Orthorhombic Pb7HgTe8 from first principles

The starting structure is that of PbTe (Fm-3m), with 1/8 of the Pb replaced by Hg in one ordered arrangement.

Method
Our DFT code relaxed the cell in HSE06, with our DFT code's soft PAW datasets, plane waves to 420 eV, Gaussian smearing of 0.02 eV. A copy was also relaxed with r2SCAN (our DFT code) and the machine-learned potential PET-OMAD-S.

Computing times, on virtual CPUs of a shared AMD EPYC server
Method | k-points | One run
HSE06 (our DFT code) | 6×4×2 | 1.7 min on 8 CPUs
HSE06 (VASP) | 4×3×1 | not given
r2SCAN (our DFT code) | 6×4×2 | 96 s on 2 CPUs
r2SCAN+rVV10 (our DFT code) | 6×4×2 | 2 min on 2 CPUs
TASK (GPAW) | 6×4×2 | not given
B1WC (VASP) | 3×3×1 | not given
PET-OMAD-S | n/a | under 1 s on 1 CPU
One run is the wall time to compute the 16-atom cell from scratch, at fixed geometry with those k-points, plus any analysis of its bands, orbitals and charges, which differs between methods. Semilocal runs correct the energies, forces and stresses of HSE06 (VASP) for a coarse k-mesh, and a single run's time leaves them out.

Spin-orbit coupling is left out of the properties listed below, though the crystal holds Hg, Pb and Te.

Structure
The crystal is orthorhombic (Pmmm). Its primitive cell in extended XYZ format, in Å:
16
Lattice="4.5653 0 0 0 6.506 0 0 0 18.211" pbc="T T T"
Te 0 0 0
Te 2.283 3.253 2.334
Te 0 0 4.577
Te 2.283 3.253 7.027
Te 0 0 9.106
Te 2.283 3.253 11.184
Te 0 0 13.634
Te 2.283 3.253 15.877
Hg 0 3.253 9.106
Pb 0 3.253 0
Pb 2.283 0 2.305
Pb 0 3.253 4.649
Pb 2.283 0 6.888
Pb 2.283 0 11.323
Pb 0 3.253 13.562
Pb 2.283 0 15.906

Properties
Band gap (eV): HSE06 gives 0.45, r2SCAN gives 0.24
Formation energy (eV/atom): HSE06 gives −0.401, r2SCAN gives −0.435, PET-OMAD-S gives −0.322
Volume per atom (Å³): HSE06 gives 33.81, r2SCAN gives 34.09, PET-OMAD-S gives 32.66
Bulk modulus (GPa): PET-OMAD-S gives 42

In HSE06 the gap is indirect; the conduction edge is mainly Te p, Hg s and Pb p. The tight-binding model GFN1-xTB disagrees on the volume per atom, giving 29.78 Å³.

Stability
At 0 K, PBEsol in our DFT code finds it unstable, with imaginary vibration at the zone centre (down to 31i cm⁻¹).